Relaxed structures: O

In pure O, every O atom was replaced by S or Se. Each began in the structure of O, and the atoms and the lattice relaxed within its symmetry.

O (C2/m), relaxed in r2SCAN+D3(BJ) (our DFT code) (doubtful):
{"group": "C2/m", "cell": {"a": 8.281, "b": 5.967, "c": 4.159, "beta": 114.96}, "sites": [["O", "4i", 0.1523, 0, 0.3528], ["O", "4i", 0.2155, 0, 0.672], ["O", "8j", 0.0316, 0.2501, 0.6595]]}

O (C2/m), relaxed in rVV10 (our DFT code):
{"group": "C2/m", "cell": {"a": 8.319, "b": 6.002, "c": 4.168, "beta": 115.05}, "sites": [["O", "4i", 0.1554, 0, 0.3514], ["O", "4i", 0.2195, 0, 0.6761], ["O", "8j", 0.032, 0.2547, 0.6622]]}

O (C2/m), relaxed in BEEF-vdW (VASP):
{"group": "C2/m", "cell": {"a": 8.786, "b": 6.286, "c": 4.294, "beta": 115.97}, "sites": [["O", "4i", 0.1549, 0, 0.3764], ["O", "4i", 0.2109, 0, 0.6942], ["O", "8j", 0.0279, 0.2457, 0.6588]]}

O (C2/m), relaxed in r2SCAN+D4 (our DFT code):
{"group": "C2/m", "cell": {"a": 8.289, "b": 5.964, "c": 4.15, "beta": 114.6}, "sites": [["O", "4i", 0.1527, 0, 0.3531], ["O", "4i", 0.2147, 0, 0.672], ["O", "8j", 0.031, 0.2502, 0.6593]]}

O (C2/m), relaxed in HSE06+D3(BJ) (our DFT code):
{"group": "C2/m", "cell": {"a": 8.81, "b": 6.229, "c": 4.376, "beta": 116.58}, "sites": [["O", "4i", 0.149, 0, 0.3922], ["O", "4i", 0.2005, 0, 0.6939], ["O", "8j", 0.0259, 0.2353, 0.6508]]}

O (C2/m), relaxed in LDA (CP2K):
{"group": "C2/m", "cell": {"a": 8.042, "b": 5.767, "c": 4.062, "beta": 114.57}, "sites": [["O", "4i", 0.1532, 0, 0.3465], ["O", "4i", 0.2182, 0, 0.6746], ["O", "8j", 0.0326, 0.2543, 0.6638]]}

S (C2/m), relaxed in rVV10 (our DFT code):
{"group": "C2/m", "cell": {"a": 10.603, "b": 7.544, "c": 5.277, "beta": 114.61}, "sites": [["S", "4i", 0.1551, 0, 0.3132], ["S", "4i", 0.2321, 0, 0.7108], ["S", "8j", 0.0388, 0.2622, 0.6985]]}

S (C2/m), relaxed in BEEF-vdW (VASP):
{"group": "C2/m", "cell": {"a": 11.233, "b": 8.069, "c": 5.686, "beta": 115.54}, "sites": [["S", "4i", 0.1475, 0, 0.3406], ["S", "4i", 0.217, 0, 0.7078], ["S", "8j", 0.0351, 0.2456, 0.6835]]}

S (C2/m), relaxed in r2SCAN+D4 (our DFT code):
{"group": "C2/m", "cell": {"a": 10.594, "b": 7.532, "c": 5.295, "beta": 114.4}, "sites": [["S", "4i", 0.1501, 0, 0.313], ["S", "4i", 0.2263, 0, 0.7034], ["S", "8j", 0.0389, 0.2561, 0.6949]]}

S (C2/m), relaxed in HSE06+D3(BJ) (our DFT code):
{"group": "C2/m", "cell": {"a": 10.396, "b": 7.406, "c": 5.217, "beta": 114.45}, "sites": [["S", "4i", 0.1495, 0, 0.3122], ["S", "4i", 0.2259, 0, 0.7061], ["S", "8j", 0.0395, 0.2555, 0.6967]]}

S (C2/m), relaxed in LDA (CP2K):
{"group": "C2/m", "cell": {"a": 10.273, "b": 7.207, "c": 5.073, "beta": 114.42}, "sites": [["S", "4i", 0.153, 0, 0.3011], ["S", "4i", 0.2328, 0, 0.71], ["S", "8j", 0.041, 0.2624, 0.704]]}

Se (C2/m), relaxed in r2SCAN+D3(BJ) (our DFT code):
{"group": "C2/m", "cell": {"a": 11.375, "b": 8.033, "c": 5.604, "beta": 115.14}, "sites": [["Se", "4i", 0.1525, 0, 0.3021], ["Se", "4i", 0.2335, 0, 0.7276], ["Se", "8j", 0.0416, 0.2593, 0.7125]]}

Se (C2/m), relaxed in rVV10 (our DFT code):
{"group": "C2/m", "cell": {"a": 11.498, "b": 8.072, "c": 5.595, "beta": 115.57}, "sites": [["Se", "4i", 0.1574, 0, 0.3043], ["Se", "4i", 0.2386, 0, 0.7417], ["Se", "8j", 0.0409, 0.2642, 0.7184]]}

Se (C2/m), relaxed in rev-vdW-DF2 (VASP):
{"group": "C2/m", "cell": {"a": 11.392, "b": 7.974, "c": 5.556, "beta": 115.36}, "sites": [["Se", "4i", 0.1547, 0, 0.298], ["Se", "4i", 0.2375, 0, 0.735], ["Se", "8j", 0.0422, 0.2616, 0.7183]]}

Se (C2/m), relaxed in BEEF-vdW (VASP):
{"group": "C2/m", "cell": {"a": 12.192, "b": 8.754, "c": 6.068, "beta": 116.46}, "sites": [["Se", "4i", 0.1473, 0, 0.3292], ["Se", "4i", 0.2221, 0, 0.7313], ["Se", "8j", 0.0382, 0.2469, 0.7011]]}

Se (C2/m), relaxed in r2SCAN+D4 (our DFT code):
{"group": "C2/m", "cell": {"a": 11.425, "b": 8.077, "c": 5.625, "beta": 115.27}, "sites": [["Se", "4i", 0.1517, 0, 0.3035], ["Se", "4i", 0.2324, 0, 0.728], ["Se", "8j", 0.0415, 0.2585, 0.712]]}

Se (C2/m), relaxed in HSE06+D3(BJ) (our DFT code):
{"group": "C2/m", "cell": {"a": 11.087, "b": 7.811, "c": 5.475, "beta": 114.8}, "sites": [["Se", "4i", 0.1535, 0, 0.2965], ["Se", "4i", 0.2351, 0, 0.7282], ["Se", "8j", 0.0427, 0.261, 0.7157]]}

Se (C2/m), relaxed in LDA (CP2K):
{"group": "C2/m", "cell": {"a": 11.412, "b": 7.797, "c": 5.364, "beta": 116.95}, "sites": [["Se", "4i", 0.1534, 0, 0.3013], ["Se", "4i", 0.236, 0, 0.7576], ["Se", "8j", 0.0429, 0.2608, 0.728]]}
